Relaxed structures: ScRuPb2O6

One point defect at a time was put into ScRuPb2O6: Sc vacancy; Pb-on-Sc antisite; Sc-on-Pb antisite. The perfect cell has 40 atoms. Its lattice was held, and the atoms relaxed.

ScRuPb2O6 (P21/c), spin-polarized, not the ground state, relaxed in PBEsol:
{"group": "P2_1/c", "cell": {"a": 5.665, "b": 5.624, "c": 9.728, "beta": 125.35}, "sites": [["O", "4e", 0.199, 0.0053, 0.2594], ["O", "4e", 0.2767, 0.7249, 0.0338], ["O", "4e", 0.3109, 0.24, 0.033], ["Pb", "4e", 0.2586, 0.0137, 0.7511], ["Ru", "2d", 0.5, 0, 0.5], ["Sc", "2a", 0, 0, 0]]}

A neutral Sc vacancy in ScRuPb2O6 (P21/c), 40-atom cell, spin-polarized, not the ground state, relaxed in PBEsol:
{"group": "P-1", "cell": {"a": 7.983, "b": 7.983, "c": 9.725, "alpha": 113.88, "beta": 114.21, "gamma": 90.42}, "sites": [["O", "2i", 0.0089, 0.2849, 0.0302], ["O", "2i", 0.0258, 0.2123, 0.4634], ["O", "2i", 0.0976, 0.1633, 0.7401], ["O", "2i", 0.1713, 0.5996, 0.7804], ["O", "2i", 0.2178, 0.9686, 0.966], ["O", "2i", 0.2502, 0.5199, 0.4617], ["O", "2i", 0.2556, 0.9779, 0.5354], ["O", "2i", 0.285, 0.5327, 0.051], ["O", "2i", 0.3239, 0.9014, 0.2465], ["O", "2i", 0.4161, 0.3442, 0.261], ["O", "2i", 0.4668, 0.2737, 0.5267], ["O", "2i", 0.4909, 0.2164, 0.9528], ["Pb", "2i", 0.1184, 0.6172, 0.2443], ["Pb", "2i", 0.1354, 0.1536, 0.2581], ["Pb", "2i", 0.3042, 0.8086, 0.7108], ["Pb", "2i", 0.3566, 0.3619, 0.7428], ["Ru", "1b", 0, 0, 0.5], ["Ru", "1h", 0.5, 0.5, 0.5], ["Ru", "2i", 0.2544, 0.7535, 0.0122], ["Sc", "1f", 0.5, 0, 0.5], ["Sc", "2i", 0.2586, 0.2439, 0.9996]]}

A neutral Pb-on-Sc antisite in ScRuPb2O6 (P21/c), 40-atom cell, spin-polarized, not the ground state, relaxed in PBEsol:
{"group": "P-1", "cell": {"a": 7.983, "b": 7.983, "c": 9.725, "alpha": 113.88, "beta": 114.21, "gamma": 90.42}, "sites": [["O", "2i", 0.0032, 0.1996, 0.4376], ["O", "2i", 0.0075, 0.2858, 0.0336], ["O", "2i", 0.1013, 0.1713, 0.7398], ["O", "2i", 0.1923, 0.5982, 0.7694], ["O", "2i", 0.2193, 0.975, 0.965], ["O", "2i", 0.2346, 0.4867, 0.432], ["O", "2i", 0.2537, 0.9846, 0.5261], ["O", "2i", 0.2839, 0.5272, 0.0358], ["O", "2i", 0.3414, 0.8954, 0.2416], ["O", "2i", 0.4239, 0.3537, 0.2591], ["O", "2i", 0.4848, 0.2701, 0.5221], ["O", "2i", 0.4874, 0.2108, 0.9595], ["Pb", "1g", 0, 0.5, 0.5], ["Pb", "2i", 0.1364, 0.6358, 0.242], ["Pb", "2i", 0.1376, 0.1344, 0.2438], ["Pb", "2i", 0.3694, 0.8804, 0.7558], ["Pb", "2i", 0.3816, 0.3589, 0.7525], ["Ru", "1b", 0, 0, 0.5], ["Ru", "1h", 0.5, 0.5, 0.5], ["Ru", "2i", 0.2506, 0.7511, 0.9999], ["Sc", "1f", 0.5, 0, 0.5], ["Sc", "2i", 0.2522, 0.2521, 0.9998]]}

A neutral Sc-on-Pb antisite in ScRuPb2O6 (P21/c), 40-atom cell, spin-polarized, not the ground state, relaxed in PBEsol:
40
Lattice="5.6652 5.6239 0.0023 -5.6652 5.6239 -0.0023 0.0332 5.6239 7.934" pbc="T T T"
Sc 0.012 0.025 0.01
Ru -2.748 2.812 0.009
Ru 2.777 2.813 0.058
O -4.028 4.293 0.307
O 1.445 7.168 0.363
O 1.168 1.702 0.509
O 1.437 4.218 0.468
O -2.48 8.424 1.949
O 3.627 8.436 1.898
Sc 0.255 3.157 1.99
O -0.39 5.304 2.024
Pb -2.871 5.718 1.975
Pb 2.822 5.742 1.978
Pb -0.001 8.613 1.991
O -0.362 11.104 2.041
O 1.397 4.249 3.523
O -4.601 7.279 3.503
O 1.272 7.05 3.62
O 1.514 10.022 3.693
Ru 0.003 5.578 3.941
Sc 2.873 8.425 3.928
Ru -0.005 11.282 3.937
Sc -2.833 8.414 3.979
O -1.488 6.826 4.189
O -1.23 9.764 4.249
O -1.519 12.458 4.242
O 4.434 9.725 4.29
O 0.391 5.634 5.858
Pb -0.015 8.333 5.914
Pb 2.941 11.131 5.945
O 0.385 11.382 5.862
Pb -0.012 13.991 5.949
O -3.187 8.444 6.029
Pb -2.709 11.155 5.968
O 2.461 8.439 6.064
O -1.526 6.945 7.585
O -1.281 9.701 7.551
O 4.276 9.698 7.692
O -1.616 12.567 7.745
Sc 0.042 11.292 7.92
